Relaxed structures: Mn2P

In Mn2P, the spins of the Mn atoms were started parallel, alternating in sign from one plane of Mn to the next, or absent. The atoms, the lattice and the sizes of the moments relaxed in each state.

Mn2P (P-62m), spins ferromagnetic, relaxed in PBE (GPAW):
{"group": "P-62m", "cell": {"a": 6.086, "c": 3.269}, "sites": [["Mn", "3f", 0, 0.2565, 0], ["Mn", "3g", 0, 0.6004, 0.5], ["P", "1b", 0, 0, 0.5], ["P", "2c", "1/3", "2/3", 0]]}

Mn2P (P-62m), spins ferromagnetic, relaxed in RPBE (VASP):
{"group": "P-62m", "cell": {"a": 6.124, "c": 3.282}, "sites": [["Mn", "3f", 0, 0.2563, 0], ["Mn", "3g", 0, 0.6004, 0.5], ["P", "1b", 0, 0, 0.5], ["P", "2c", "1/3", "2/3", 0]]}

Mn2P (P-62m), no spin, relaxed in PBE (GPAW):
{"group": "P-62m", "cell": {"a": 5.675, "c": 3.58}, "sites": [["Mn", "3f", 0, 0.2532, 0], ["Mn", "3g", 0, 0.5881, 0.5], ["P", "1b", 0, 0, 0.5], ["P", "2c", "1/3", "2/3", 0]]}

Mn2P (P-62m), no spin, relaxed in RPBE (VASP):
{"group": "P-62m", "cell": {"a": 5.688, "c": 3.594}, "sites": [["Mn", "3f", 0, 0.253, 0], ["Mn", "3g", 0, 0.5866, 0.5], ["P", "1b", 0, 0, 0.5], ["P", "2c", "1/3", "2/3", 0]]}
